Relaxed structures from a DFT study of interstitial Al in Ga2O3 (C2/m)

They can include metastable forms and reference structures, such as a clean host or a free molecule. Learned potentials proposed many of the starting structures, and made any amorphous part.

A periodic cell (AlGa32O48, charge +3), relaxed in r2SCAN:
81
Lattice="7.5168 1.5199 -5.6385 -6.1282 7.5993 -0.0024 4.7396 7.5993 5.6432" pbc="T T T"
O 3.38 6.077 -5.265
Ga 5.312 3.071 -4.706
Ga 5.272 6.068 -4.565
O 7.179 3.038 -4.258
O 1.047 7.597 -4.258
Ga 8.134 4.59 -3.974
Ga 2.013 6.055 -3.984
Ga 2.038 9.12 -3.959
O 4.792 1.506 -3.691
O 4.933 4.516 -3.434
O 4.89 7.571 -3.389
O 2.494 6.1 -2.203
O 8.565 7.628 -2.228
O 2.51 9.119 -2.176
O 2.47 12.142 -2.199
O 2.718 3.025 -2.113
Ga -1.187 9.061 -1.963
Ga 5.436 7.534 -1.657
Ga 5.452 10.664 -1.703
Ga 5.352 4.467 -1.642
Ga -0.751 6.121 -1.636
O 0.298 4.606 -1.405
O 6.373 12.2 -1.357
O 6.358 5.989 -1.335
O 0.099 7.774 -1.293
O 0.087 10.424 -1.286
O 6.319 9.105 -1.241
Ga 8.268 6.078 -1.076
Ga 2.147 7.597 -1.087
Ga 2.161 10.649 -1.075
Ga 2.192 4.591 -1.011
Ga 8.252 9.095 -1.008
Ga 2.15 1.543 -0.939
O 10.2 9.115 -0.44
O 4.055 13.649 -0.373
O 4.038 4.621 -0.305
O -2.07 6.056 -0.312
O 4.076 7.636 -0.333
O -1.955 9.134 -0.255
O 4.086 10.622 -0.341
O 8.146 7.534 0.311
O 1.756 9.141 0.326
Al -0.079 9.166 0.285
O 8.143 10.679 0.327
O 1.99 3.065 0.38
O 1.975 6.183 0.354
O -4.126 7.621 0.372
O 1.983 12.089 0.368
Ga 4.394 9.138 0.808
Ga 3.924 15.15 0.933
Ga 3.885 6.119 1.028
Ga 3.87 12.165 1.038
Ga -2.303 7.567 1.153
Ga -2.323 10.73 1.17
O -0.406 10.599 1.349
O -0.339 4.602 1.359
O -0.391 7.726 1.354
O 5.783 12.084 1.446
O 5.792 6.138 1.462
Ga 0.583 6.183 1.634
O 6.031 9.11 1.558
Ga 0.585 12.12 1.651
Ga 6.98 7.532 1.751
Ga 6.974 10.688 1.755
Ga 2.118 9.143 2.139
O 3.483 4.676 2.25
O 3.49 7.799 2.19
O -2.702 9.146 2.231
O 3.484 10.486 2.21
O 3.551 13.677 2.211
O 1.143 12.154 3.414
O 1.028 9.127 3.505
O 1.383 15.266 3.515
Ga 4.08 7.627 3.998
Ga 4.062 10.691 4.023
Ga -2.099 12.212 3.996
O -1.062 13.724 4.244
O 5.047 9.159 4.264
Ga 0.746 10.687 4.626
Ga 0.842 13.669 4.614
O 2.685 10.655 5.259

A periodic cell (AlGa32O48, charge +1), relaxed in r2SCAN:
81
Lattice="7.5168 1.5199 -5.6385 -6.1282 7.5993 -0.0024 4.7396 7.5993 5.6432" pbc="T T T"
O 3.389 6.071 -5.3
Ga 5.313 3.048 -4.629
Ga 5.31 6.093 -4.602
O 7.201 3.043 -4.244
O 1.042 7.608 -4.248
Ga 2.06 6.101 -4.001
Ga 2.067 9.118 -3.99
O 4.915 1.549 -3.463
O 4.928 4.561 -3.488
O 4.945 7.6 -3.436
O 2.512 6.134 -2.251
O 2.559 3.054 -2.213
O 8.76 7.577 -2.209
O 2.544 9.14 -2.214
O 2.596 12.141 -2.239
Ga 5.483 4.589 -1.762
Ga 5.419 7.548 -1.675
Ga -0.634 9.086 -1.744
Ga -0.761 6.124 -1.644
O 0.223 4.594 -1.466
O 6.359 12.15 -1.521
O 6.479 6.074 -1.43
O 0.322 7.583 -1.376
Ga 5.439 10.458 -1.393
Ga 5.433 13.839 -1.401
O 6.486 9 -1.272
O 0.248 10.643 -1.301
Ga 2.074 1.445 -1.171
Ga 2.077 4.647 -1.146
Ga 8.359 6.068 -1.073
Ga 2.23 7.614 -1.059
Ga 2.194 10.644 -1.061
Ga 8.372 9.07 -1.014
O 4.034 4.768 -0.6
O -2.1 8.892 -0.602
O 4.106 7.603 -0.359
O -2.045 6.094 -0.31
O 10.219 9.103 -0.329
O 4.054 10.635 -0.262
O 4.064 13.68 -0.25
O 1.862 3.039 0.148
Ga 3.82 3.029 0.201
O 2.068 9.086 0.318
O 8.139 10.666 0.332
O 2.066 12.174 0.308
O 2.037 6.036 0.364
O 8.16 7.584 0.359
O -4.083 7.654 0.383
Ga 3.926 6.037 1.035
Ga -2.188 7.626 1.076
Ga 3.916 9.105 1.069
Ga 3.905 12.158 1.109
Ga 3.871 15.201 1.097
O 5.841 6.036 1.317
O 5.825 12.161 1.316
O -0.298 4.552 1.361
O -0.262 7.611 1.39
O 5.814 9.157 1.389
Ga 0.714 3.033 1.621
Ga 6.77 7.6 1.596
Ga 0.696 6.061 1.671
Ga 0.886 9.022 1.721
O 0.04 10.631 1.664
Ga 6.855 10.66 1.666
Ga 0.875 12.249 1.712
O 3.542 7.572 2.179
O 3.475 10.632 2.215
O 3.475 13.683 2.239
Al -1.612 10.631 2.287
O 3.714 4.649 2.438
O -2.418 9.016 2.445
O 1.076 15.151 3.37
O 1.242 9.065 3.51
O 1.207 12.208 3.509
Ga 3.972 7.603 3.953
Ga 3.992 10.658 3.97
O 4.948 9.12 4.213
O -1.06 13.787 4.392
Ga 0.854 10.64 4.594
Ga 0.838 13.713 4.64
O 2.702 10.653 5.297

A periodic cell (AlGa32O48, charge +2, atomic moments summing to 0.8 μB), relaxed in r2SCAN:
81
Lattice="7.5168 1.5199 -5.6385 -6.1282 7.5993 -0.0024 4.7396 7.5993 5.6432" pbc="T T T"
O 3.387 6.077 -5.307
Ga 5.31 3.044 -4.633
Ga 5.313 6.087 -4.613
O 1.052 7.607 -4.255
O 7.203 3.043 -4.246
Ga 8.228 4.549 -3.995
Ga 2.07 6.099 -3.99
Ga 2.075 9.119 -3.992
O 4.911 1.543 -3.466
O 4.916 4.56 -3.494
O 4.941 7.589 -3.44
O 2.567 3.049 -2.186
O 2.553 6.12 -2.237
O 8.763 7.578 -2.21
O 2.562 9.143 -2.216
O 2.603 12.144 -2.225
Ga 5.504 4.581 -1.788
Ga -0.609 9.076 -1.764
Ga -0.746 6.112 -1.651
Ga 5.415 7.538 -1.676
O 6.332 12.155 -1.495
O 0.236 4.585 -1.439
O 6.473 6.069 -1.425
O 0.333 7.573 -1.382
Ga 5.414 10.443 -1.405
Ga 5.406 13.866 -1.416
O 6.47 9.001 -1.297
O 0.249 10.636 -1.309
Ga 2.08 1.445 -1.148
Ga 2.085 4.645 -1.136
Ga 8.35 6.074 -1.065
Ga 2.239 7.616 -1.064
Ga 2.194 10.643 -1.058
Ga 8.361 9.078 -1.026
O 4.089 4.708 -0.543
O -2.041 8.952 -0.536
O 4.105 7.599 -0.355
O -2.049 6.087 -0.33
O 10.207 9.121 -0.341
O 4.051 10.632 -0.261
O 4.057 13.683 -0.254
O 1.935 3.038 0.217
Ga 3.84 3.033 0.185
O 2.061 9.091 0.319
O 8.132 10.663 0.335
O 2.06 12.166 0.312
O 2.06 6.025 0.364
O 8.158 7.59 0.354
O -4.068 7.659 0.378
Ga 3.935 6.079 1.041
Ga -2.184 7.592 1.077
Ga 3.913 9.114 1.078
Ga 3.905 12.159 1.113
Ga 3.873 15.199 1.091
O 5.84 6.055 1.332
O 5.827 12.162 1.341
O -0.293 4.545 1.356
O -0.267 7.592 1.375
O 5.815 9.155 1.4
O -0.083 10.628 1.512
Ga 6.789 7.609 1.616
Ga 0.709 6.051 1.667
Ga 0.85 9.028 1.691
Ga 6.854 10.658 1.682
Ga 0.843 12.236 1.682
O 3.53 7.588 2.192
O 3.471 10.636 2.219
O 3.479 13.681 2.238
O 3.715 4.616 2.391
O -2.413 9.053 2.398
Al -1.599 10.634 2.381
O 1.118 15.165 3.391
O 1.162 9.097 3.483
O 1.138 12.172 3.479
Ga 3.977 7.633 3.961
Ga 3.991 10.664 3.969
O 4.963 9.139 4.239
O -1.068 13.795 4.36
Ga 0.842 10.638 4.625
Ga 0.832 13.698 4.62
O 2.695 10.651 5.289

A periodic cell (AlGa64O96, charge +3), relaxed in r2SCAN:
161
Lattice="0 -12.1589 0 10.8679 0 5.6456 -2.7772 -6.0795 11.2817" pbc="T T T"
O -0.308 -10.646 1.34
O -0.294 -7.611 1.334
O -0.292 -1.521 1.332
O -0.306 -4.566 1.358
Ga 0.702 -6.087 1.627
Ga 0.702 -3.046 1.627
Ga 0.681 -12.16 1.675
Ga 0.679 -9.133 1.677
O 3.49 -10.638 2.226
O 3.528 -7.548 2.236
O 3.573 -4.557 2.181
O 3.532 -1.564 2.234
O 1.162 -12.159 3.438
O 1.162 -9.131 3.439
O 1.124 -6.089 3.409
O 1.128 -3.039 3.408
Ga 4.08 -4.558 3.934
Ga 4.025 -10.639 3.99
Ga 4.051 -7.586 3.992
Ga 4.051 -1.531 3.991
O 5.021 -12.159 4.261
O 5.018 -9.118 4.264
O 5.059 -6.077 4.279
O 5.06 -3.039 4.279
Ga 0.802 -13.674 4.574
Ga 0.812 -10.646 4.61
Ga 0.804 -7.614 4.575
Ga 6.969 -6.082 4.555
Ga 0.821 -4.564 4.551
Ga 6.97 -3.032 4.553
Ga 6.898 -12.182 4.657
Ga 6.894 -9.094 4.658
O 2.719 -4.563 5.205
O 2.711 -13.671 5.277
O 8.832 -12.16 5.287
O 2.689 -10.644 5.304
O 8.831 -9.121 5.286
O 2.711 -7.615 5.277
O 8.843 -6.1 5.261
O 8.844 -3.025 5.26
O 0.665 -6.125 5.935
O 0.665 -3.001 5.935
O 0.634 -12.173 6.007
O 6.756 -10.643 6.023
O 0.634 -9.114 6.007
O 6.77 -7.599 5.992
O 6.798 -4.563 5.973
O 6.771 -1.526 5.989
Ga 2.577 -6.116 6.561
Ga 8.671 -4.564 6.639
Ga 2.578 -3.012 6.561
Ga 2.516 -12.162 6.707
Ga 8.641 -10.644 6.702
Ga 2.515 -9.127 6.708
Ga 8.665 -7.606 6.673
Ga 8.667 -1.523 6.674
O 4.429 -12.173 7.023
O -1.721 -10.64 7.001
O 4.428 -9.12 7.023
O -1.695 -13.74 7.059
O -1.697 -7.54 7.058
O 4.441 -6.063 7.059
O -1.445 -4.563 7.139
O 4.44 -3.069 7.061
Ga 5.429 -13.688 7.284
Ga -0.722 -12.163 7.291
Ga 5.412 -10.647 7.314
Ga -0.723 -9.115 7.291
Ga 5.426 -7.605 7.284
Ga 5.488 -4.566 7.285
Ga -0.512 -15.142 7.357
Ga -0.51 -6.141 7.358
O 2.032 -4.563 7.604
O 8.285 -12.173 7.839
O 8.286 -9.117 7.839
O 8.285 -6.081 7.816
O 8.286 -3.049 7.817
O 2.198 -13.733 7.854
O 2.181 -10.646 7.863
O 2.198 -7.556 7.853
O -0.067 -15.228 9.141
O 5.876 -13.7 9.076
O -0.204 -12.167 9.054
O 5.905 -10.647 9.084
O -0.205 -9.11 9.054
O 5.876 -7.593 9.075
O -0.06 -6.049 9.14
O 5.919 -4.564 9.097
Ga 2.351 -4.573 9.313
Ga 8.826 -6.103 9.548
Ga 2.64 -13.722 9.639
Ga 8.759 -12.154 9.608
Ga 2.667 -10.649 9.627
Ga 8.761 -9.137 9.607
Ga 2.644 -7.57 9.636
Ga 8.819 -3.028 9.554
O 9.754 -13.667 9.917
O 3.642 -12.198 9.923
O 9.76 -10.646 9.911
O 3.642 -9.097 9.922
O 9.756 -7.625 9.916
O 3.531 -15.377 10.002
O 3.537 -5.92 9.99
O 9.735 -4.565 9.982
Ga 5.552 -15.192 10.19
Ga -0.533 -13.662 10.245
Ga 5.54 -12.16 10.231
Ga -0.555 -10.638 10.207
Ga 5.539 -9.132 10.227
Ga -0.532 -7.615 10.248
Ga 5.551 -6.098 10.185
Ga -0.598 -16.72 10.302
O 7.474 -15.24 10.925
O 7.418 -12.195 10.922
O 1.324 -10.641 10.918
O 7.418 -9.097 10.92
O 7.475 -6.052 10.918
O 1.486 -16.721 10.989
O 1.322 -13.673 10.96
O 1.324 -7.61 10.958
Al 3.322 -16.705 11.61
O -0.737 -15.226 11.646
O 5.379 -13.774 11.642
O -0.74 -12.164 11.608
O 5.383 -10.641 11.635
O -0.739 -9.118 11.609
O 5.38 -7.507 11.639
O -0.734 -6.06 11.643
O 5.154 -4.558 11.619
Ga 7.771 -4.572 12.087
Ga 7.274 -13.666 12.293
Ga 1.157 -12.144 12.311
Ga 7.244 -10.643 12.343
Ga 1.158 -9.13 12.313
Ga 7.273 -7.623 12.284
Ga 1.079 -15.144 12.442
Ga 1.086 -6.128 12.437
O 3.012 -15.272 12.639
O 3.016 -5.991 12.632
O 3.064 -12.176 12.666
O 3.065 -9.089 12.668
Ga 4 -13.741 12.943
Ga 4.038 -10.632 12.938
Ga 4 -7.522 12.94
Ga 5.522 -16.712 13.434
O 6.882 -15.364 13.485
O 6.908 -12.196 13.478
O 6.909 -9.088 13.476
O 6.878 -5.911 13.477
O 4.528 -13.721 14.702
O 4.553 -10.637 14.698
O 4.536 -7.551 14.698
O 4.474 -16.716 14.83
Ga 7.41 -9.116 15.249
Ga 7.424 -15.192 15.327
Ga 7.409 -12.166 15.251
Ga 7.419 -6.092 15.319
O 8.412 -16.723 15.518
O 8.429 -13.693 15.491
O 8.397 -10.641 15.52
O 8.428 -7.587 15.487

A periodic cell (AlGa32O48, charge +3), relaxed in r2SCAN:
81
Lattice="7.5168 1.5199 -5.6385 -6.1282 7.5993 -0.0024 4.7396 7.5993 5.6432" pbc="T T T"
O 3.412 6.083 -5.265
Ga 5.352 3.075 -4.683
Ga 5.315 6.075 -4.56
O 7.254 3.056 -4.34
O 1.109 7.562 -4.312
Ga 8.169 4.613 -3.975
Ga 2.047 6.023 -3.99
Ga 2.032 9.104 -3.956
O 5.012 1.503 -3.643
O 5 4.524 -3.422
O 4.95 7.588 -3.41
O 2.546 6.04 -2.22
O 8.625 7.632 -2.225
O 2.598 9.102 -2.216
O 2.537 12.158 -2.222
O 2.778 2.868 -2.14
Ga -1.811 9.068 -2.052
Ga 5.467 7.541 -1.662
Ga 5.477 10.657 -1.688
Ga 5.458 4.447 -1.636
Ga -0.654 6.143 -1.637
O 0.331 4.557 -1.439
O 6.408 6.008 -1.338
O 0.193 7.756 -1.314
O 6.375 9.102 -1.29
O 0.212 10.457 -1.31
O 6.397 12.2 -1.336
Ga 8.316 6.08 -1.085
Ga 2.168 7.572 -1.138
Ga 2.179 10.65 -1.13
Ga 2.226 4.571 -0.999
Ga 8.284 9.084 -0.974
Ga 1.943 1.531 -0.838
O 4.096 7.601 -0.357
O 10.215 9.102 -0.418
O 4.1 10.622 -0.354
O 4.097 13.667 -0.384
O 4.088 4.554 -0.332
O -2.032 6.085 -0.343
O -1.892 9.126 -0.227
Al -0.018 9.127 0.037
O 2.021 6.117 0.333
O 8.174 7.551 0.343
O 1.847 9.119 0.253
O 2.022 12.134 0.347
O 2.023 3.054 0.36
O -4.109 7.616 0.353
O 8.166 10.659 0.394
Ga 4.252 9.119 0.82
Ga 3.9 6.081 0.991
Ga 3.877 12.171 1.016
Ga 3.97 15.139 0.956
Ga -2.215 7.583 1.146
Ga -2.207 10.686 1.156
O -0.295 4.623 1.341
O -0.272 7.763 1.316
O -0.266 10.518 1.315
O 5.8 6.097 1.447
O 5.947 9.082 1.5
O 5.784 12.067 1.457
Ga 0.641 6.194 1.631
Ga 0.636 12.094 1.637
Ga 6.918 7.526 1.695
Ga 6.907 10.638 1.728
O 3.391 7.786 2.149
Ga 1.935 9.151 2.084
O 3.55 4.628 2.224
O -2.638 9.141 2.227
O 3.385 10.482 2.178
O 3.59 13.668 2.215
O 1.152 12.165 3.42
O 1.4 15.354 3.472
O 1.083 9.134 3.603
Ga 4 7.61 3.932
Ga 3.98 10.712 3.966
Ga -2.055 12.22 3.981
O 4.961 9.162 4.161
O -1.035 13.763 4.186
Ga 0.87 13.666 4.622
Ga 0.761 10.694 4.665
O 2.691 10.679 5.284

A periodic cell (AlGa64O96, charge +3), relaxed in r2SCAN:
161
Lattice="0 -12.1589 0 10.8679 0 5.6456 -2.7772 -6.0795 11.2817" pbc="T T T"
O -0.281 -10.638 1.313
O -0.286 -7.59 1.347
O -0.283 -1.526 1.344
O -0.292 -4.559 1.37
Ga 0.665 -12.165 1.712
Ga 0.664 -9.111 1.714
Ga 0.711 -6.073 1.659
Ga 0.711 -3.044 1.66
O 3.488 -10.632 2.238
O 3.557 -7.57 2.229
O 3.572 -4.556 2.186
O 3.554 -1.54 2.229
O 1.155 -6.088 3.434
O 1.15 -3.032 3.437
O 1.171 -12.153 3.46
O 1.171 -9.127 3.461
Ga 4.077 -4.555 3.945
Ga 4.014 -10.634 4.007
Ga 4.047 -7.58 4
Ga 4.046 -1.528 4
O 5.011 -12.155 4.271
O 5.012 -9.113 4.271
O 5.062 -6.075 4.259
O 5.06 -3.034 4.261
Ga 0.812 -13.673 4.602
Ga 0.811 -10.641 4.636
Ga 0.815 -7.607 4.6
Ga 6.972 -6.077 4.555
Ga 0.837 -4.561 4.58
Ga 6.971 -3.033 4.555
Ga 6.888 -12.188 4.671
Ga 6.886 -9.084 4.672
O 2.73 -4.56 5.224
O 2.705 -13.666 5.292
O 8.82 -12.166 5.296
O 2.682 -10.64 5.323
O 8.82 -9.109 5.3
O 2.706 -7.615 5.291
O 8.858 -6.096 5.261
O 8.858 -3.014 5.259
O 0.629 -12.181 6.024
O 6.76 -10.639 6.048
O 0.629 -9.105 6.024
O 6.784 -7.589 5.993
O 0.676 -6.098 5.977
O 6.807 -4.558 5.967
O 0.674 -3.026 5.981
O 6.785 -1.528 5.993
Ga 2.608 -6.118 6.6
Ga 8.675 -4.558 6.649
Ga 2.605 -3.007 6.602
Ga 2.517 -12.164 6.731
Ga 8.647 -10.638 6.704
Ga 2.516 -9.124 6.731
Ga 8.671 -7.593 6.683
Ga 8.673 -1.526 6.682
O 4.431 -12.165 7.028
O -1.707 -10.644 7.027
O 4.429 -9.123 7.027
O 4.48 -6.085 7.013
O 4.478 -3.044 7.017
O -1.712 -13.75 7.095
O -1.714 -7.542 7.09
O -1.54 -4.566 7.137
Ga -0.572 -15.168 7.334
Ga 5.445 -13.671 7.289
Ga -0.722 -12.177 7.309
Ga 5.415 -10.644 7.337
Ga -0.722 -9.112 7.308
Ga 5.443 -7.618 7.287
Ga -0.576 -6.125 7.323
Ga 5.476 -4.564 7.283
O 2.221 -4.565 7.648
O 8.325 -12.168 7.846
O 8.309 -6.073 7.824
O 8.31 -3.047 7.825
O 2.194 -13.73 7.869
O 2.16 -10.644 7.875
O 8.32 -9.11 7.85
O 2.194 -7.556 7.87
O -0.006 -15.375 9.131
O 5.915 -13.674 9.068
O -0.212 -12.193 9.075
O 5.913 -10.645 9.101
O -0.214 -9.091 9.074
O 5.906 -7.613 9.067
O -0.005 -5.924 9.124
O 5.972 -4.567 9.064
Ga 1.52 -4.601 9.234
Ga 2.69 -13.77 9.647
Ga 8.772 -12.156 9.622
Ga 2.673 -10.65 9.632
Ga 8.775 -9.128 9.624
Ga 2.69 -7.53 9.649
Ga 8.822 -6.092 9.569
Ga 8.82 -3.032 9.571
O 9.765 -13.671 9.941
O 3.643 -12.2 9.917
O 9.774 -10.642 9.918
O 3.642 -9.096 9.916
O 9.768 -7.611 9.939
O 3.574 -15.365 9.989
O 3.557 -5.918 9.981
O 9.757 -4.562 9.984
Ga 5.531 -15.186 10.141
Ga 5.524 -6.101 10.14
Ga 5.54 -12.159 10.248
Ga -0.547 -10.64 10.224
Ga 5.54 -9.129 10.246
Ga -0.528 -13.659 10.289
Ga -0.529 -7.622 10.285
Ga -0.846 -16.71 10.451
O 7.469 -15.224 10.923
O 7.439 -12.176 10.936
O 1.323 -10.64 10.921
O 7.437 -9.107 10.934
O 7.471 -6.069 10.92
O 1.324 -13.711 10.953
O 1.32 -7.571 10.95
O 1.463 -16.719 11.056
Al 3.342 -16.715 11.323
O 5.21 -4.561 11.543
O 5.388 -13.73 11.628
O -0.731 -12.165 11.631
O 5.388 -10.639 11.647
O -0.733 -9.11 11.632
O 5.381 -7.544 11.623
O -0.759 -6.062 11.648
O -0.761 -15.204 11.652
Ga 7.64 -4.567 12.098
Ga 7.253 -13.663 12.284
Ga 1.169 -12.147 12.321
Ga 7.255 -10.639 12.343
Ga 1.166 -9.125 12.322
Ga 7.251 -7.615 12.276
Ga 1.155 -15.167 12.447
Ga 1.149 -6.101 12.448
O 3.093 -15.335 12.591
O 3.086 -5.935 12.587
O 3.068 -12.183 12.658
O 3.065 -9.083 12.656
Ga 4.006 -13.758 12.923
Ga 4.038 -10.631 12.938
Ga 4.002 -7.506 12.923
Ga 5.327 -16.7 13.366
O 6.776 -15.362 13.457
O 6.93 -12.193 13.49
O 6.927 -9.079 13.488
O 6.776 -5.9 13.452
O 4.522 -13.723 14.696
O 4.556 -10.634 14.694
O 4.517 -7.547 14.695
O 4.475 -16.714 14.882
Ga 7.332 -15.16 15.27
Ga 7.432 -12.166 15.258
Ga 7.432 -9.101 15.256
Ga 7.331 -6.104 15.264
O 8.304 -16.713 15.456
O 8.44 -13.726 15.483
O 8.414 -10.634 15.536
O 8.44 -7.54 15.477

A periodic cell (AlGa32O48, charge +3), relaxed in r2SCAN:
81
Lattice="7.5168 1.5199 -5.6385 -6.1282 7.5993 -0.0024 4.7396 7.5993 5.6432" pbc="T T T"
Ga 5.399 3.04 -4.592
Ga 5.301 6.063 -4.473
O 7.288 2.962 -4.21
O 1.13 7.409 -4.2
Ga 8.263 4.519 -3.966
Ga 2.147 9.013 -3.942
O 4.981 1.508 -3.433
O 4.977 4.513 -3.431
O 4.948 7.598 -3.369
Al 0.954 6.069 -2.89
O 2.565 3.056 -2.174
O 8.789 7.554 -2.166
O 2.558 9.043 -2.167
O 2.659 12.17 -2.183
O 2.538 6.065 -2.136
Ga 5.478 4.498 -1.673
Ga -0.637 9.04 -1.669
O 0.304 4.697 -1.562
Ga -1.097 5.992 -1.58
O 0.271 7.385 -1.569
Ga 5.471 7.603 -1.627
Ga 5.508 10.66 -1.636
O 6.424 6.051 -1.362
O 6.488 9.127 -1.377
O 0.339 10.573 -1.34
O 6.385 12.309 -1.317
Ga 8.376 9.13 -1.052
Ga 2.25 10.6 -1.07
Ga 2.254 1.501 -1.042
Ga 2.306 4.549 -0.961
Ga 8.273 6.061 -1.024
Ga 2.289 7.571 -0.945
O 4.171 4.537 -0.362
O -1.981 9.066 -0.351
O -1.895 3.035 -0.349
O 4.169 7.605 -0.301
O 10.265 9.096 -0.334
O 4.145 10.627 -0.346
O 4.239 13.653 -0.288
O -2.112 6.074 -0.165
Ga 6.398 13.615 0.216
O 8.222 13.62 0.208
O 2.052 3.007 0.322
O 8.23 10.676 0.323
O 2.069 6.087 0.386
O 8.187 7.547 0.371
O -4.1 7.556 0.35
O 2.084 9.095 0.363
O 2.069 12.172 0.352
Ga 3.992 6.095 0.998
Ga -2.132 10.585 0.96
Ga 3.883 12.042 1.018
Ga 3.877 15.258 1.021
Ga -2.188 7.599 1.146
Ga 3.997 9.093 1.087
O -0.259 4.527 1.374
O -0.254 7.577 1.357
O 5.916 9.193 1.392
O 5.859 6.083 1.451
O -0.264 10.645 1.454
O 5.875 12.286 1.467
Ga 0.732 9.103 1.648
Ga 0.733 6.048 1.69
Ga 6.833 7.632 1.68
Ga 6.961 10.715 1.683
Ga 0.735 12.165 1.668
O 3.47 4.534 2.004
O 3.643 7.563 2.233
O -2.519 9.148 2.234
O 3.613 10.608 2.224
O 3.807 13.646 2.217
O 1.219 9.119 3.421
O 1.42 12.233 3.391
O 1.276 15.155 3.442
Ga -2.414 12.117 3.712
Ga 4.079 7.559 4
Ga 4.173 10.624 3.979
O 5.099 9.065 4.264
O -1.157 13.504 4.34
Ga 1.048 10.646 4.519
Ga 0.83 13.688 4.594

A periodic cell (AlGa32O48, charge +3), relaxed in HSE06:
81
Lattice="7.5168 1.5199 -5.6385 -6.1282 7.5993 -0.0024 4.7396 7.5993 5.6432" pbc="T T T"
O 3.378 6.068 -5.261
Ga 5.305 3.074 -4.698
Ga 5.273 6.065 -4.564
O 7.183 3.041 -4.262
O 1.055 7.612 -4.267
Ga 8.134 4.589 -3.973
Ga 2.011 6.07 -3.987
Ga 2.043 9.13 -3.958
O 4.816 1.51 -3.658
O 4.965 4.517 -3.417
O 4.898 7.567 -3.395
O 2.463 6.106 -2.205
O 8.559 7.634 -2.229
O 2.474 9.126 -2.16
O 2.448 12.145 -2.194
O 2.641 3.038 -2.127
Ga -1.028 9.1 -1.947
Ga 5.445 7.544 -1.667
Ga 5.453 10.658 -1.715
Ga 5.363 4.495 -1.627
Ga -0.759 6.118 -1.636
O 0.279 4.607 -1.39
O 6.366 12.189 -1.364
O 6.364 6.008 -1.327
O 0.127 7.748 -1.288
O 6.337 9.109 -1.295
O 0.121 10.463 -1.26
Ga 8.273 6.088 -1.084
Ga 2.141 7.592 -1.082
Ga 2.165 10.659 -1.06
Ga 2.155 1.531 -0.972
Ga 2.177 4.591 -1.033
Ga 8.26 9.101 -1.007
O 10.198 9.111 -0.43
O 4.054 13.653 -0.375
O 4.021 4.629 -0.328
O -2.087 6.045 -0.333
O 4.084 7.642 -0.338
O -1.932 9.134 -0.301
O 4.09 10.613 -0.345
O 8.149 7.535 0.321
O 8.143 10.681 0.345
O 1.993 3.057 0.38
O 1.981 6.194 0.364
O -4.121 7.632 0.378
O 1.742 9.142 0.368
Al -0.087 9.167 0.352
O 1.994 12.079 0.389
Ga 4.392 9.133 0.794
Ga 3.923 15.159 0.94
Ga 3.887 6.098 1.017
Ga 3.877 12.183 1.035
Ga -2.317 7.559 1.137
Ga -2.342 10.726 1.162
O -0.414 7.702 1.344
O -0.435 10.616 1.347
O -0.333 4.603 1.365
O 5.791 6.114 1.44
O 5.783 12.104 1.431
O 6.038 9.107 1.491
Ga 0.584 6.18 1.634
Ga 6.951 7.523 1.736
Ga 6.941 10.692 1.741
Ga 0.587 12.112 1.659
O 3.489 4.666 2.244
O 3.507 7.793 2.204
O -2.683 9.141 2.219
Ga 2.163 9.142 2.167
O 3.505 10.49 2.225
O 3.572 13.684 2.209
O 1.116 12.138 3.42
O 1.06 9.13 3.523
O 1.276 15.226 3.504
Ga 4.082 7.619 4.014
Ga 4.066 10.682 4.04
Ga -2.101 12.199 3.99
O -1.081 13.706 4.248
O 5.042 9.151 4.263
Ga 0.739 10.68 4.639
Ga 0.827 13.663 4.598
O 2.689 10.654 5.275

A periodic cell (AlGa32O48, charge +2, net moment 1 μB), relaxed in HSE06:
81
Lattice="7.5168 1.5199 -5.6385 -6.1282 7.5993 -0.0024 4.7396 7.5993 5.6432" pbc="T T T"
O 3.376 6.068 -5.268
Ga 5.302 3.074 -4.696
Ga 5.272 6.063 -4.569
O 7.18 3.041 -4.254
O 1.053 7.614 -4.26
Ga 8.136 4.59 -3.973
Ga 2.015 6.071 -3.988
Ga 2.048 9.131 -3.958
O 4.809 1.515 -3.657
O 4.96 4.517 -3.417
O 4.885 7.561 -3.401
O 2.471 6.104 -2.208
O 8.568 7.632 -2.227
O 2.482 9.126 -2.165
O 2.455 12.147 -2.197
O 2.641 3.04 -2.121
Ga -1.018 9.102 -1.946
Ga 5.436 7.542 -1.674
Ga 5.448 10.661 -1.718
Ga 5.361 4.498 -1.627
Ga -0.759 6.12 -1.637
O 0.283 4.612 -1.388
O 6.364 12.193 -1.371
O 6.366 6.01 -1.333
O 0.134 7.747 -1.289
O 6.333 9.106 -1.307
O 0.125 10.468 -1.259
Ga 8.275 6.087 -1.083
Ga 2.142 7.593 -1.082
Ga 2.169 10.659 -1.061
Ga 2.157 1.529 -0.973
Ga 2.179 4.592 -1.033
Ga 8.255 9.103 -1.011
O 10.196 9.11 -0.426
O 4.092 10.619 -0.356
O 4.053 13.653 -0.37
O 4.026 4.627 -0.322
O -2.083 6.046 -0.33
O 4.083 7.636 -0.345
O -1.925 9.132 -0.294
O 8.142 7.538 0.315
O 8.139 10.685 0.343
O 1.99 3.055 0.379
O 1.98 6.189 0.362
O -4.123 7.631 0.376
O 1.737 9.14 0.362
Al -0.087 9.164 0.364
O 1.99 12.082 0.383
Ga 4.399 9.134 0.786
Ga 3.92 15.165 0.94
Ga 3.886 6.099 1.024
Ga 3.875 12.184 1.042
Ga -2.319 7.556 1.137
Ga -2.346 10.721 1.164
O -0.334 4.605 1.372
O 5.79 6.108 1.444
O -0.413 7.699 1.354
O -0.435 10.61 1.358
O 5.782 12.106 1.434
O 6.048 9.105 1.492
Ga 0.593 6.179 1.637
Ga 6.952 7.516 1.737
Ga 6.943 10.695 1.745
Ga 0.591 12.106 1.66
O 3.477 4.66 2.245
O 3.515 7.779 2.203
O -2.691 9.136 2.216
Ga 2.17 9.141 2.168
O 3.514 10.503 2.222
O 3.565 13.695 2.21
O 1.125 12.138 3.419
O 1.041 9.131 3.516
O 1.271 15.224 3.508
Ga 4.082 7.618 4.013
Ga 4.065 10.686 4.037
Ga -2.109 12.201 3.991
O 5.042 9.152 4.263
O -1.08 13.703 4.252
Ga 0.737 10.678 4.634
Ga 0.827 13.662 4.595
O 2.69 10.658 5.281
